Relaxed structures: Sr2Rh

Superlattices of Sr2Rh and Sr2Au were built with (110) interfaces. Each has n planes of Rh and then n of Au, and n was varied. Each stands free: its atoms and lattice relaxed, so the two kinds of layer share one in-plane lattice. The two pure crystals are given unstrained, in the same structure.

Sr2Rh (Fm-3m), relaxed in r2SCAN (VASP):
{"group": "Fm-3m", "cell": {"a": 7.295}, "sites": [["Rh", "4a", 0, 0, 0], ["Sr", "8c", 0.25, 0.25, 0.25]]}

Sr2Rh (Fm-3m), relaxed in PBEsol (GPAW):
{"group": "Fm-3m", "cell": {"a": 7.222}, "sites": [["Rh", "4a", 0, 0, 0], ["Sr", "8c", 0.25, 0.25, 0.25]]}

Sr2Rh (Fm-3m), relaxed in WC (SIESTA):
{"group": "Fm-3m", "cell": {"a": 7.12}, "sites": [["Rh", "4a", 0, 0, 0], ["Sr", "8c", 0.25, 0.25, 0.25]]}

Sr4RhAu (P4/mmm), 1 + 1 superlattice, relaxed in PBEsol (GPAW):
{"group": "P4/mmm", "cell": {"a": 5.194, "c": 7.416}, "sites": [["Au", "1a", 0, 0, 0], ["Rh", "1d", 0.5, 0.5, 0.5], ["Sr", "4i", 0, 0.5, 0.2617]]}

Sr4RhAu (P4/mmm), 1 + 1 superlattice, relaxed in WC (SIESTA):
{"group": "P4/mmm", "cell": {"a": 5.134, "c": 7.326}, "sites": [["Au", "1a", 0, 0, 0], ["Rh", "1d", 0.5, 0.5, 0.5], ["Sr", "4i", 0, 0.5, 0.2621]]}

Sr4RhAu (Pmmn), 2 + 2 superlattice, relaxed in PBEsol (GPAW):
{"group": "Pmmn", "origin": 2, "cell": {"a": 5.224, "b": 7.37, "c": 10.399}, "sites": [["Au", "2a", 0.25, 0.25, 0.1242], ["Rh", "2a", 0.25, 0.25, 0.6267], ["Sr", "4e", 0.25, 0.0056, 0.864], ["Sr", "4e", 0.25, 0.5059, 0.3852]]}

Sr4RhAu (Pmmn), 2 + 2 superlattice, relaxed in WC (SIESTA):
{"group": "Pmmn", "origin": 2, "cell": {"a": 5.227, "b": 7.283, "c": 10.159}, "sites": [["Au", "2a", 0.25, 0.25, 0.1261], ["Rh", "2a", 0.25, 0.25, 0.6263], ["Sr", "4e", 0.25, 0.0046, 0.8629], ["Sr", "4e", 0.25, 0.5078, 0.3865]]}

Sr2Au (Fm-3m), relaxed in PBEsol (GPAW):
{"group": "Fm-3m", "cell": {"a": 7.555}, "sites": [["Au", "4a", 0, 0, 0], ["Sr", "8c", 0.25, 0.25, 0.25]]}

Sr2Au (Fm-3m), relaxed in WC (SIESTA):
{"group": "Fm-3m", "cell": {"a": 7.483}, "sites": [["Au", "4a", 0, 0, 0], ["Sr", "8c", 0.25, 0.25, 0.25]]}
